Relaxed structures: CoNiCu3

The Co and Ni atoms of CoNiCu3 were arranged in different patterns on the sites that they share. All patterns used one cell of 15 atoms with 6 of these sites, and the atoms and the lattice relaxed.

CoNiCu3 (Fmm2), I4mm order, spin-polarized, relaxed in PBEsol:
{"group": "Fmm2", "cell": {"a": 3.508, "b": 3.513, "c": 17.74}, "sites": [["Co", "4a", 0, 0, 0.396], ["Cu", "4a", 0, 0, 0.2025], ["Cu", "4a", 0, 0, 0.6004], ["Cu", "4a", 0, 0, 0.998], ["Ni", "4a", 0, 0, 0.8031]]}

CoNiCu3 (Fmm2), Fmm2 order, spin-polarized, relaxed in r2SCAN:
{"group": "Fmm2", "cell": {"a": 3.582, "b": 10.472, "c": 17.798}, "sites": [["Co", "4a", 0, 0, 0.5285], ["Co", "8c", 0, 0.1689, 0.4384], ["Cu", "4a", 0, 0, 0.1323], ["Cu", "4a", 0, 0, 0.3359], ["Cu", "4a", 0, 0, 0.7336], ["Cu", "8c", 0, 0.1663, 0.8352], ["Cu", "8c", 0, 0.1667, 0.2334], ["Cu", "8c", 0, 0.1669, 0.6315], ["Ni", "4a", 0, 0, 0.9363], ["Ni", "8c", 0, 0.1645, 0.0314]]}

CoNiCu3 (Cm), spin-polarized, relaxed in PBEsol:
{"group": "Cm", "cell": {"a": 10.603, "b": 3.519, "c": 10.269, "beta": 121.05}, "sites": [["Co", "2a", 0.2298, 0.5, 0.7897], ["Co", "2a", 0.3056, 0.5, 0.611], ["Co", "2a", 0.3925, 0, 0.789], ["Cu", "2a", 0.0356, 0.5, 0.4039], ["Cu", "2a", 0.0998, 0.5, 0.1994], ["Cu", "2a", 0.1636, 0.5, 0.9941], ["Cu", "2a", 0.2021, 0, 0.4046], ["Cu", "2a", 0.2663, 0, 0.1995], ["Cu", "2a", 0.331, 0, 0.9949], ["Cu", "2a", 0.3682, 0.5, 0.404], ["Cu", "2a", 0.4332, 0.5, 0.1995], ["Cu", "2a", 0.4975, 0.5, 0.9944], ["Ni", "2a", 0.0646, 0, 0.7936], ["Ni", "2a", 0.1346, 0, 0.604], ["Ni", "2a", 0.469, 0, 0.6055]]}

CoNiCu3 (Cm), spin-polarized, relaxed in r2SCAN:
{"group": "Cm", "cell": {"a": 10.659, "b": 3.538, "c": 10.332, "beta": 120.99}, "sites": [["Co", "2a", 0.2296, 0.5, 0.7893], ["Co", "2a", 0.3054, 0.5, 0.6112], ["Co", "2a", 0.3928, 0, 0.7895], ["Cu", "2a", 0.0348, 0.5, 0.4031], ["Cu", "2a", 0.0997, 0.5, 0.1994], ["Cu", "2a", 0.1645, 0.5, 0.995], ["Cu", "2a", 0.2017, 0, 0.404], ["Cu", "2a", 0.2663, 0, 0.1999], ["Cu", "2a", 0.3314, 0, 0.9969], ["Cu", "2a", 0.3676, 0.5, 0.4032], ["Cu", "2a", 0.4337, 0.5, 0.2001], ["Cu", "2a", 0.4985, 0.5, 0.9954], ["Ni", "2a", 0.0648, 0, 0.7927], ["Ni", "2a", 0.1331, 0, 0.6024], ["Ni", "2a", 0.4697, 0, 0.605]]}
